Relaxed structures: MnB2

In MnB2, every B atom was replaced by Al or Ga. Each began in the structure of MnB2, and the atoms and the lattice relaxed within its symmetry.

MnB2 (P6/mmm), spin-polarized, relaxed in optPBE-vdW (VASP):
{"group": "P6/mmm", "cell": {"a": 2.998, "c": 2.989}, "sites": [["B", "2d", "1/3", "2/3", 0.5], ["Mn", "1a", 0, 0, 0]]}

MnB2 (P6/mmm), spin-polarized, relaxed in HISS (our DFT code):
{"group": "P6/mmm", "cell": {"a": 3.033, "c": 3.193}, "sites": [["B", "2d", "1/3", "2/3", 0.5], ["Mn", "1a", 0, 0, 0]]}

MnAl2 (P6/mmm), spin-polarized, not the ground state, unstable to distortion according to a learned potential, relaxed in HISS (our DFT code):
{"group": "P6/mmm", "cell": {"a": 4.536, "c": 2.828}, "sites": [["Al", "2d", "1/3", "2/3", 0.5], ["Mn", "1a", 0, 0, 0]]}

MnAl2 (P6/mmm), spin-polarized, not the ground state, unstable to distortion according to a learned potential, relaxed in HSE06 (our DFT code):
{"group": "P6/mmm", "cell": {"a": 4.525, "c": 2.81}, "sites": [["Al", "2d", "1/3", "2/3", 0.5], ["Mn", "1a", 0, 0, 0]]}

MnGa2 (P6/mmm), spin-polarized, unstable to distortion according to a learned potential, relaxed in PBEsol (our DFT code):
{"group": "P6/mmm", "cell": {"a": 4.217, "c": 2.836}, "sites": [["Ga", "2d", "1/3", "2/3", 0.5], ["Mn", "1a", 0, 0, 0]]}

MnGa2 (P6/mmm), spin-polarized, unstable to distortion according to a learned potential, relaxed in optPBE-vdW (VASP):
{"group": "P6/mmm", "cell": {"a": 4.328, "c": 2.914}, "sites": [["Ga", "2d", "1/3", "2/3", 0.5], ["Mn", "1a", 0, 0, 0]]}

MnGa2 (P6/mmm), spin-polarized, unstable to distortion according to a learned potential, relaxed in HISS (our DFT code):
{"group": "P6/mmm", "cell": {"a": 4.371, "c": 3.117}, "sites": [["Ga", "2d", "1/3", "2/3", 0.5], ["Mn", "1a", 0, 0, 0]]}

MnGa2 (P6/mmm), spin-polarized, unstable to distortion according to a learned potential, relaxed in HSE06 (our DFT code):
{"group": "P6/mmm", "cell": {"a": 4.388, "c": 3.077}, "sites": [["Ga", "2d", "1/3", "2/3", 0.5], ["Mn", "1a", 0, 0, 0]]}
